Relaxed structures: PbCl2

In a sheet of PbCl2, every Pb atom was replaced by Mn or Sn. Each began in the structure of PbCl2, and the atoms and the in-plane lattice relaxed within its symmetry.

A sheet of MnCl2, spin-polarized, not the ground state, relaxed in PBEsol (GPAW):
3
Lattice="3.6371 0 0 -1.8185 3.1498 0 0 0 15.6172" pbc="T T F"
Cl 1.819 1.05 6.424
Mn 0 0 7.809
Cl 0 2.1 9.193

A sheet of SnCl2, unstable to distortion according to a learned potential, relaxed in PBEsol (GPAW):
3
Lattice="4.1802 0 0 -2.0901 3.6202 0 0 0 15.9205" pbc="T T F"
Cl 2.09 1.207 6.459
Sn 0 0 7.96
Cl 0 2.413 9.461

A sheet of SnCl2, held on the lattice of PbCl2, relaxed in PBEsol (GPAW):
3
Lattice="4.2776 0 0 -2.1388 3.7045 0 0 0 16.3545" pbc="T T F"
Cl 2.139 1.235 6.742
Sn 0 0 8.177
Cl 0 2.47 9.612
